Relaxed structures: K2NiPbN6O12

One point defect at a time was put into K2NiPbN6O12: N vacancy; O vacancy; K vacancy. The perfect cell has 44 atoms. Its lattice was held, and the atoms relaxed.

K2NiPbN6O12 (Fm-3), spin-polarized, relaxed in r2SCAN:
{"group": "Fm-3", "cell": {"a": 10.529}, "sites": [["K", "8c", 0.25, 0.25, 0.25], ["N", "24e", 0, 0, 0.3043], ["Ni", "4b", 0, 0, 0.5], ["O", "48h", 0, 0.1012, 0.2432], ["Pb", "4a", 0, 0, 0]]}

A neutral N vacancy in K2NiPbN6O12 (Fm-3), 44-atom cell, spin-polarized, relaxed in r2SCAN:
43
Lattice="5.2645 -5.2645 0 -5.2645 -5.2645 0 0 0 -10.529" pbc="T T T"
O -0.01 -7.998 -9.473
O -0.007 -2.593 -9.473
N -0.007 -5.289 -8.475
O -4.217 -5.285 -7.961
O 4.181 -5.285 -8.004
K -2.652 -2.663 -7.991
K 2.649 -2.704 -7.856
O -1.067 -5.26 -7.821
O 1.064 -5.292 -7.84
N 5.233 -5.279 -7.338
O 0.016 -7.843 -6.341
O -0.056 -2.712 -6.34
N -0.034 -8.485 -5.275
O -2.565 -6.326 -5.275
O 3.193 -5.411 -5.275
N -3.2 -5.257 -5.275
Ni 5.209 -5.268 -5.275
Pb 0.018 -5.217 -5.275
O 2.528 -4.274 -5.275
O -2.534 -4.2 -5.275
N -0.054 -2.064 -5.275
O 0.016 -7.843 -4.208
O -0.056 -2.712 -4.21
N 5.233 -5.279 -3.212
O -1.067 -5.26 -2.728
O 1.064 -5.292 -2.709
K 2.649 -2.704 -2.693
O -4.217 -5.285 -2.589
K -2.652 -2.663 -2.558
O 4.181 -5.285 -2.545
N -0.007 -5.289 -2.075
O -0.01 -7.998 -1.076
O -0.007 -2.593 -1.076
N -0.012 -7.355 -0.01
O -2.711 -6.36 -0.01
O 2.695 -6.365 -0.01
N -2.069 -5.296 -0.01
Ni -0.011 -5.296 -0.01
N 2.052 -5.296 -0.01
O -2.712 -4.228 -0.01
O 2.696 -4.233 -0.01
N -0.005 -3.236 -0.01
Pb -0.007 -0.035 -0.01

A neutral N vacancy in K2NiPbN6O12 (Fm-3), 44-atom cell, spin-polarized, relaxed in PBEsol:
43
Lattice="5.2481 -5.2481 0 -5.2481 -5.2481 0 0 0 -10.4961" pbc="T T T"
O -0.008 -7.971 -9.439
O -0.001 -2.595 -9.439
N -0.007 -5.278 -8.458
O 4.167 -5.262 -7.971
K -2.642 -2.653 -7.978
O -4.195 -5.265 -7.931
O 1.064 -5.288 -7.819
O -1.071 -5.237 -7.808
K 2.637 -2.704 -7.83
N 5.221 -5.254 -7.306
O 0.007 -7.821 -6.327
O -0.062 -2.686 -6.325
N -0.045 -8.464 -5.258
O -2.553 -6.303 -5.258
O 3.209 -5.393 -5.258
N -3.194 -5.234 -5.258
Pb -0.012 -5.196 -5.258
Ni 5.202 -5.245 -5.258
O 2.51 -4.284 -5.258
O -2.532 -4.172 -5.258
N -0.058 -2.037 -5.258
O 0.007 -7.821 -4.19
O -0.062 -2.686 -4.191
N 5.221 -5.254 -3.211
O 1.064 -5.288 -2.697
O -1.071 -5.237 -2.709
K 2.637 -2.704 -2.687
O -4.195 -5.265 -2.586
O 4.167 -5.262 -2.545
K -2.642 -2.653 -2.539
N -0.007 -5.278 -2.059
O -0.008 -7.971 -1.078
O -0.001 -2.595 -1.078
N -0.011 -7.327 -0.01
O 2.683 -6.355 -0.01
O -2.694 -6.35 -0.01
N -2.051 -5.284 -0.01
Ni -0.009 -5.284 -0.01
N 2.039 -5.284 -0.01
O -2.695 -4.214 -0.01
O 2.683 -4.22 -0.01
N 0.001 -3.239 -0.01
Pb -0.004 -0.037 -0.01

A neutral N vacancy in K2NiPbN6O12 (Fm-3), 44-atom cell, spin-polarized, relaxed in r2SCAN+rVV10:
43
Lattice="5.2146 -5.2146 0 -5.2146 -5.2146 0 0 0 -10.4291" pbc="T T T"
O -0.011 -7.931 -9.372
O -0.005 -2.561 -9.372
N -0.006 -5.242 -8.391
O -4.169 -5.238 -7.891
O 4.127 -5.241 -7.936
K -2.626 -2.635 -7.902
O 1.068 -5.237 -7.761
K 2.619 -2.662 -7.791
O -1.066 -5.22 -7.736
N 5.179 -5.233 -7.27
O 0.023 -7.765 -6.293
O -0.062 -2.697 -6.291
N -0.035 -8.406 -5.225
O -2.532 -6.277 -5.225
O 3.14 -5.35 -5.225
N -3.166 -5.206 -5.225
Pb 0.036 -5.178 -5.225
Ni 5.156 -5.224 -5.225
O 2.51 -4.192 -5.225
O -2.501 -4.148 -5.225
N -0.061 -2.05 -5.225
O 0.023 -7.765 -4.157
O -0.062 -2.697 -4.158
N 5.179 -5.233 -3.18
O -1.066 -5.22 -2.713
O 1.068 -5.237 -2.689
K 2.619 -2.662 -2.658
O -4.169 -5.238 -2.558
O 4.127 -5.241 -2.514
K -2.626 -2.635 -2.547
N -0.006 -5.242 -2.058
O -0.011 -7.931 -1.077
O -0.005 -2.561 -1.078
N -0.012 -7.29 -0.01
O -2.693 -6.314 -0.01
O 2.678 -6.314 -0.01
N -2.052 -5.248 -0.01
Ni -0.011 -5.247 -0.01
N 2.036 -5.245 -0.01
O -2.694 -4.179 -0.01
O 2.679 -4.18 -0.01
N -0.004 -3.203 -0.01
Pb -0.008 -0.035 -0.01

A neutral O vacancy in K2NiPbN6O12 (Fm-3), 44-atom cell, spin-polarized, relaxed in r2SCAN:
43
Lattice="5.2645 -5.2645 0 -5.2645 -5.2645 0 0 0 -10.529" pbc="T T T"
Pb 0 -0.013 -10.522
O 0 -7.977 -9.485
O 0 -2.574 -9.473
N 0 -5.264 -8.481
O -4.199 -5.258 -7.949
O 4.199 -5.258 -7.949
K -2.595 -7.88 -7.839
K 2.595 -7.88 -7.839
O -1.065 -5.245 -7.836
O 1.065 -5.245 -7.836
N 0 -10.508 -7.303
O 0 -2.737 -6.32
O 0 -7.9 -6.222
Ni 0 -10.44 -5.261
O -2.614 -6.308 -5.26
O 2.614 -6.308 -5.26
N -3.205 -5.213 -5.268
Pb 0 -5.195 -5.316
N 3.205 -5.213 -5.268
O -2.501 -4.182 -5.287
O 2.501 -4.182 -5.287
N 0 -2.078 -5.258
N 0 -8.507 -5.147
O 0 -2.738 -4.197
N 0 -10.508 -3.207
O -1.066 -5.301 -2.721
O 1.066 -5.301 -2.721
K -2.572 -2.646 -2.667
K 2.572 -2.646 -2.667
O -4.199 -5.25 -2.561
O 4.199 -5.25 -2.561
N 0 -5.288 -2.078
O 0 -7.987 -1.089
O 0 -2.571 -1.076
N 0 -7.338 -0.025
O -2.705 -6.341 0.001
O 2.705 -6.341 0.001
N -2.062 -5.275 -0.013
Ni 0 -5.277 -0.018
N 2.062 -5.275 -0.013
O -2.704 -4.209 -0.019
O 2.704 -4.209 -0.019
N 0 -3.216 -0.009

A neutral O vacancy in K2NiPbN6O12 (Fm-3), 44-atom cell, spin-polarized, relaxed in PBEsol:
43
Lattice="5.2481 -5.2481 0 -5.2481 -5.2481 0 0 0 -10.4961" pbc="T T T"
O -2.69 -6.328 -10.488
O 2.69 -6.328 -10.488
Pb 0 -0.009 -10.489
O 0 -7.946 -9.45
O 0 -2.576 -9.443
N 0 -5.249 -8.472
O -4.18 -5.229 -7.912
O 4.18 -5.229 -7.912
K -2.609 -7.846 -7.818
K 2.609 -7.846 -7.818
O -1.067 -5.223 -7.827
O 1.067 -5.223 -7.827
N 0 -10.471 -7.267
O 0 -2.71 -6.318
O 0 -7.899 -6.132
O -2.605 -6.287 -5.251
O 2.605 -6.287 -5.251
N -3.208 -5.198 -5.25
N 3.208 -5.198 -5.25
Pb 0 -5.131 -5.303
O -2.519 -4.155 -5.267
O 2.519 -4.155 -5.267
Ni 0 -10.427 -5.246
N 0 -2.049 -5.249
N 0 -8.542 -5.086
O 0 -2.72 -4.187
N 0 -0.014 -3.199
O -1.068 -5.279 -2.71
O 1.068 -5.279 -2.71
K -2.56 -2.64 -2.675
K 2.56 -2.64 -2.675
O -4.181 -5.25 -2.554
O 4.181 -5.25 -2.554
N 0 -5.274 -2.067
O 0 -7.958 -1.09
O 0 -2.571 -1.083
N 0 -7.308 -0.025
N -2.047 -5.26 -0.017
Ni 0 -5.263 -0.023
N 2.047 -5.26 -0.017
O -2.688 -4.192 -0.03
O 2.688 -4.192 -0.03
N 0 -3.217 -0.015

A neutral O vacancy in K2NiPbN6O12 (Fm-3), 44-atom cell, spin-polarized, relaxed in r2SCAN+rVV10:
43
Lattice="5.2146 -5.2146 0 -5.2146 -5.2146 0 0 0 -10.4291" pbc="T T T"
Pb 0 -0.015 -10.419
O 0 -7.91 -9.386
O 0 -2.543 -9.368
N 0 -5.219 -8.396
O -4.148 -5.212 -7.882
O 4.148 -5.212 -7.882
K -2.578 -7.809 -7.772
K 2.578 -7.809 -7.772
O -1.066 -5.198 -7.753
O 1.066 -5.198 -7.753
N 0 -10.411 -7.237
O 0 -2.713 -6.269
O 0 -7.822 -6.19
Pb 0 -5.168 -5.261
Ni 0 -10.339 -5.208
O -2.584 -6.255 -5.213
O 2.584 -6.255 -5.213
N -3.173 -5.158 -5.217
N 3.173 -5.158 -5.217
O -2.469 -4.128 -5.234
O 2.469 -4.128 -5.234
N 0 -2.056 -5.206
N 0 -8.408 -5.101
O 0 -2.714 -4.144
N 0 -10.405 -3.173
O -1.067 -5.253 -2.701
O 1.067 -5.253 -2.701
K -2.557 -2.619 -2.646
K 2.557 -2.619 -2.646
O -4.147 -5.199 -2.53
O 4.147 -5.199 -2.53
N 0 -5.237 -2.06
O 0 -7.92 -1.092
O 0 -2.54 -1.073
N 0 -7.272 -0.027
O -2.687 -6.292 0
O 2.687 -6.292 0
N -2.045 -5.225 -0.01
Ni 0 -5.227 -0.016
N 2.045 -5.225 -0.01
O -2.686 -4.157 -0.012
O 2.686 -4.157 -0.012
N 0 -3.183 -0.005

A neutral K vacancy in K2NiPbN6O12 (Fm-3), 44-atom cell, spin-polarized, relaxed in r2SCAN:
{"group": "C222", "cell": {"a": 10.529, "b": 10.529, "c": 10.529}, "sites": [["K", "2a", 0, 0, 0], ["K", "2b", 0, 0.5, 0], ["K", "2c", 0, 0.5, 0.5], ["N", "4k", 0.25, 0.25, 0.0541], ["N", "4k", 0.25, 0.25, 0.4423], ["N", "8l", 0.0543, 0.2506, 0.2455], ["N", "8l", 0.2493, 0.4448, 0.2478], ["Ni", "4k", 0.25, 0.25, 0.2487], ["O", "8l", 0.0057, 0.3525, 0.7486], ["O", "8l", 0.0062, 0.1506, 0.7638], ["O", "8l", 0.1491, 0.257, 0.9938], ["O", "8l", 0.1508, 0.2697, 0.502], ["O", "8l", 0.2418, 0.4943, 0.6526], ["O", "8l", 0.2449, 0.0038, 0.8546], ["Pb", "4k", 0.25, 0.25, 0.7439]]}

A neutral K vacancy in K2NiPbN6O12 (Fm-3), 44-atom cell, spin-polarized, relaxed in PBEsol:
{"group": "C222", "cell": {"a": 10.496, "b": 10.496, "c": 10.496}, "sites": [["K", "2a", 0, 0, 0], ["K", "2b", 0, 0.5, 0], ["K", "2c", 0, 0.5, 0.5], ["N", "4k", 0.25, 0.25, 0.0549], ["N", "4k", 0.25, 0.25, 0.4411], ["N", "8l", 0.0557, 0.2507, 0.2454], ["N", "8l", 0.2498, 0.4437, 0.2478], ["Ni", "4k", 0.25, 0.25, 0.2483], ["O", "8l", 0.0043, 0.3529, 0.7476], ["O", "8l", 0.0048, 0.1501, 0.7641], ["O", "8l", 0.1487, 0.2588, 0.9944], ["O", "8l", 0.1506, 0.2712, 0.501], ["O", "8l", 0.2417, 0.4952, 0.6521], ["O", "8l", 0.2436, 0.0029, 0.855], ["Pb", "4k", 0.25, 0.25, 0.7437]]}

A neutral K vacancy in K2NiPbN6O12 (Fm-3), 44-atom cell, spin-polarized, relaxed in r2SCAN+rVV10:
{"group": "C222", "cell": {"a": 10.429, "b": 10.429, "c": 10.429}, "sites": [["K", "2a", 0, 0, 0], ["K", "2b", 0, 0.5, 0], ["K", "2c", 0, 0.5, 0.5], ["N", "4k", 0.25, 0.25, 0.0536], ["N", "4k", 0.25, 0.25, 0.443], ["N", "8l", 0.0539, 0.2505, 0.2457], ["N", "8l", 0.2492, 0.4451, 0.2482], ["Ni", "4k", 0.25, 0.25, 0.2488], ["O", "8l", 0.0066, 0.3535, 0.7492], ["O", "8l", 0.0071, 0.1494, 0.7627], ["O", "8l", 0.148, 0.2559, 0.9928], ["O", "8l", 0.1494, 0.2679, 0.5031], ["O", "8l", 0.2423, 0.4937, 0.651], ["O", "8l", 0.2456, 0.0049, 0.8551], ["Pb", "4k", 0.25, 0.25, 0.7442]]}
